Crystal record: LaYMgAl (P4mm)

This crystal was derived from LaYAgAl (P4mm) by replacing Ag by Mg.

VASP relaxed the cell in r2SCAN, with PBE PAW potentials (Mg, Al, Y_sv, La), a 520 eV cutoff, Gaussian smearing of 0.1 eV. That geometry also served for the hybrid HSE06 (VASP). A copy was also relaxed with PBEsol (VASP) and the machine-learned potential PET-OMat-S.

Computing times, on virtual CPUs of a shared Intel Xeon server
Method | k-points | One run
r2SCAN (VASP) | 11×11×5 | not given
r2SCAN (GPAW) | 11×11×5 | 82 s on 6 CPUs
PBEsol (VASP) | 11×11×5 | not given
SCAN (VASP) | 11×11×5 | not given
r2SCAN-L (VASP) | 11×11×5 | not given
HSE06 (VASP) | 10×10×4 | not given
PET-OMat-S | n/a | under 1 s on 1 CPU
One run is the wall time to compute the 4-atom cell from scratch, at fixed geometry with those k-points, plus any analysis of its bands, orbitals and charges, which differs between methods. HSE06 (VASP) takes its exact exchange from every second k-point along each axis.

The Fermi velocity is from interpolated bands, which at times puts it 10 to 20% too low. HSE06 tends to make a metal's bands too wide and its moments too large, so a GGA is often nearer to measurement. The density of states is a broadened average over interpolated bands, and can be 20% or more from the value at the Fermi level itself.

Property | r2SCAN | HSE06 | PBEsol | PET-OMat-S
Formation energy (eV/atom) | −0.291 | n/a | −0.246 | −0.258
Volume per atom (Å³) | 27.47 | n/a | 26.34 | 27.29
Bulk modulus (GPa) | n/a | n/a | n/a | 42
Density of states at E_F (states/eV per atom) | 0.66 | 0.48 | 0.87 | n/a
Mean Fermi velocity (10⁵ m/s) | 2.7 | 3.9 | 2.2 | n/a

It has no band gap in r2SCAN, and the states at the Fermi level are mainly Y d and La d. It has none in HSE06 either.

At 0 K, PET-OMat-S finds no imaginary vibration in a supercell of 16 atoms.

The crystal is tetragonal (P4mm). Its primitive cell in POSCAR format:
LaYMgAl
1.0
3.7606 0 0
0 3.7606 0
0 0 7.7689
Al Y Mg La
1 1 1 1
Direct
0.5 0.5 0.2624
0 0 0.4758
0.5 0.5 0.7183
0 0 0.0075